Relaxed structures: NaNO2

In NaNO2, a fraction x of the Na atoms was replaced by Li. Every composition used one cell of 12 atoms with 3 of these sites, and the atoms and the lattice relaxed.

NaNO2 (Imm2), relaxed in PBE+D3(BJ) (CP2K):
{"group": "Imm2", "cell": {"a": 3.56, "b": 5.452, "c": 5.568}, "sites": [["N", "2a", 0, 0, 0.8758], ["Na", "2a", 0, 0, 0.4121], ["O", "4d", 0, 0.1964, 0.0005]]}

Na2LiN3O6 (Imm2), relaxed in PBE (VASP):
{"group": "Imm2", "cell": {"a": 5.333, "b": 10.551, "c": 5.5}, "sites": [["Li", "2a", 0, 0, 0.4069], ["N", "2a", 0, 0, 0.8857], ["N", "4d", 0, 0.3436, 0.8709], ["Na", "4d", 0, 0.3325, 0.4106], ["O", "4c", 0.1991, 0, 0.013], ["O", "8e", 0.201, 0.3452, 0.9963]]}

Na2LiN3O6 (Imm2), relaxed in PBE+D3(BJ) (CP2K):
{"group": "Imm2", "cell": {"a": 5.301, "b": 10.327, "c": 5.465}, "sites": [["Li", "2a", 0, 0, 0.399], ["N", "2a", 0, 0, 0.8861], ["N", "4d", 0, 0.344, 0.8706], ["Na", "4d", 0, 0.3319, 0.4099], ["O", "4c", 0.2001, 0, 0.0153], ["O", "8e", 0.2023, 0.3456, 0.9975]]}

NaLi2N3O6 (Imm2), unstable to distortion according to a learned potential, relaxed in PBE (VASP):
{"group": "Imm2", "cell": {"a": 5.216, "b": 10.19, "c": 5.341}, "sites": [["Li", "4d", 0, 0.1739, 0.4218], ["N", "2b", 0, 0.5, 0.8642], ["N", "4d", 0, 0.1783, 0.8743], ["Na", "2b", 0, 0.5, 0.4057], ["O", "4c", 0.2059, 0.5, 0.9927], ["O", "8e", 0.2038, 0.1799, 0.0048]]}

LiNO2 (Imm2), relaxed in PBE (VASP):
{"group": "Imm2", "cell": {"a": 3.288, "b": 5.144, "c": 5.059}, "sites": [["Li", "2a", 0, 0, 0.417], ["N", "2a", 0, 0, 0.8655], ["O", "4d", 0, 0.2068, 0.0032]]}

LiNO2 (Imm2), relaxed in PBE+D3(BJ) (CP2K):
{"group": "Imm2", "cell": {"a": 3.205, "b": 5.1, "c": 5.038}, "sites": [["Li", "2a", 0, 0, 0.5886], ["N", "2a", 0, 0, 0.1337], ["O", "4d", 0, 0.2085, 0.9944]]}
